Monoclinic Mg3HgTe4 from first principles

Mg3HgTe4 was built from Cd3HgTe4 (Pm; itself made from CdTe by substitution) by replacing Cd by Mg.

Method
Structure relaxed by r2SCAN in our DFT code. Also run on that structure: G0W0@PBEsol (VASP). Relaxed separately: PBEsol (our DFT code) and the machine-learned potential SevenNet-l3i5.

Computing times, on virtual CPUs of a shared AMD EPYC server
Method | k-points | One run
r2SCAN (our DFT code) | 5×8×5 | 3.3 min on 1 CPU
PBEsol (our DFT code) | 5×8×5 | 2 min on 1 CPU
TM (VASP) | 5×8×5 | not given
r2SCAN+rVV10 (our DFT code) | 5×8×5 | 1.8 min on 2 CPUs
HSE03 (VASP) | 3×4×3 | not given
HSE06 (VASP) | 3×4×3 | not given
G0W0@PBEsol (VASP) | 2×3×2 | not given
evGW0@r2SCAN (VASP) | 2×2×1 | not given
SevenNet-l3i5 | n/a | under 1 s on 1 CPU
One run is the wall time to compute the 8-atom cell from scratch, at fixed geometry with those k-points, plus any analysis of its bands, orbitals and charges, which differs between methods.

The G0W0@PBEsol gap is rough, as its basis and k-mesh aren't fully converged. Spin-orbit coupling is left out of the properties listed below, though the crystal holds Hg and Te.

Properties
Property | Method and value
Band gap (eV) | r2SCAN gives 1.50, G0W0@PBEsol gives 1.90, PBEsol gives 1.10
Formation energy (eV/atom) | r2SCAN gives −0.836, PBEsol gives −0.647, SevenNet-l3i5 gives −0.691
Volume per atom (Å³) | r2SCAN gives 34.23, PBEsol gives 33.66, SevenNet-l3i5 gives 35.32
Bulk modulus (GPa) | SevenNet-l3i5 gives 31
Harmonic-mean electron mass (m_e) | r2SCAN gives 0.167
Harmonic-mean hole mass (m_e) | r2SCAN gives 0.37

In r2SCAN the gap is direct; the valence edge is mainly Te p. The self-consistent evGW0@r2SCAN in the program VASP gives a band gap of 2.23 eV.

Stability
At 0 K, r2SCAN finds no imaginary vibration at the zone centre.

Structure
The crystal is monoclinic, Pm (No. 6), with a = 7.504 Å, b = 4.600 Å, c = 7.932 Å, β = 90.0°. Its sites are Mg 1b (0.497, 1/2, 0.666), 1b (0.002, 1/2, 0.331), 1a (0.499, 0, 0.169); Te 1a (0.382, 0, 0.834), 1b (0.871, 1/2, 0.662), 1b (0.375, 1/2, 0.333), 1a (0.873, 0, 0.172); Hg 1a (0.002, 0, 0.834). Mg has 4 Te at 2.79 to 2.81 Å; Hg has 4 Te at 2.85 Å.